Computed properties of Pd2PtAu7Ag (Cm)

This crystal was modelled from Pd2Au8Ag (C2/m) by replacing 12.5% of the Au by Pt in an ordered pattern.

How was it computed?
r2SCAN: meta-GGA DFT (VASP), gave the structure
PBEsol: plane-wave DFT (GPAW), relaxed for itself
PET-OMat-S: machine-learned potential, relaxed for itself

Computing times, on virtual CPUs of a shared Intel Xeon server
Method | k-points | One run
r2SCAN (VASP) | 8×5×8 | not given
PBEsol (GPAW) | 8×5×8 | 5.3 min on 8 CPUs
PET-OMat-S | n/a | under 1 s on 1 CPU
One run is the wall time to compute the 11-atom cell from scratch, at fixed geometry with those k-points, plus any analysis of its bands, orbitals and charges, which differs between methods.

The density of states is a broadened average over interpolated bands, and can be 20% or more from the value at the Fermi level itself.

Where are the atoms?
The crystal is monoclinic (Cm). Its primitive cell in extended XYZ format, in Å:
11
Lattice="0 4.0788 0 -1.6996 0 6.1904 7.3095 -2.0394 0.0237" pbc="T T T"
Pd 3.347 0 2.263
Pd 2.241 2.039 3.937
Ag 0.009 0 0.014
Pt 0.58 0 2.836
Au 5.034 2.039 3.386
Au 1.119 0 5.629
Au 4.479 2.039 0.565
Au 3.917 0 5.038
Au 1.682 2.039 1.199
Au 6.174 0 1.711
Au -0.531 2.039 4.491

What does the calculation predict?
Property | r2SCAN | PBEsol | PET-OMat-S
Formation energy (eV/atom) | −0.066 | −0.045 | −0.068
Volume per atom (Å³) | 16.79 | 16.46 | 17.13
Bulk modulus (GPa) | n/a | n/a | 145
Density of states within 0.4 eV of E_F (states/eV per atom) | 0.36 | 0.41 | n/a

It has no band gap in r2SCAN.

What is known of its stability?
At 0 K, PET-OMat-S finds no imaginary vibration in a supercell of 44 atoms. Its r2SCAN energy of mixing from Pd2Au8Ag and Pd2Pt8Ag in the C2/m structure is +9 meV/atom.